Relaxed structures: NbW2ReS8

In NbW2ReS8, every S atom was replaced by Se or Te. Each began in the structure of NbW2ReS8, and the atoms and the lattice relaxed within its symmetry.

NbW2ReSe8 (Pmm2), held on the lattice of NbW2ReS8, relaxed in rev-vdW-DF2 (Quantum ESPRESSO):
{"group": "Pmm2", "cell": {"a": 3.181, "b": 12.405, "c": 5.513}, "sites": [["Nb", "1d", 0.5, 0.5, 0.1665], ["Re", "1b", 0, 0.5, 0.6626], ["Se", "2g", 0, 0.1381, 0.6681], ["Se", "2g", 0, 0.3593, 0.3382], ["Se", "2h", 0.5, 0.1381, 0.1674], ["Se", "2h", 0.5, 0.363, 0.8272], ["W", "1a", 0, 0, 0.3348], ["W", "1c", 0.5, 0, 0.8343]]}
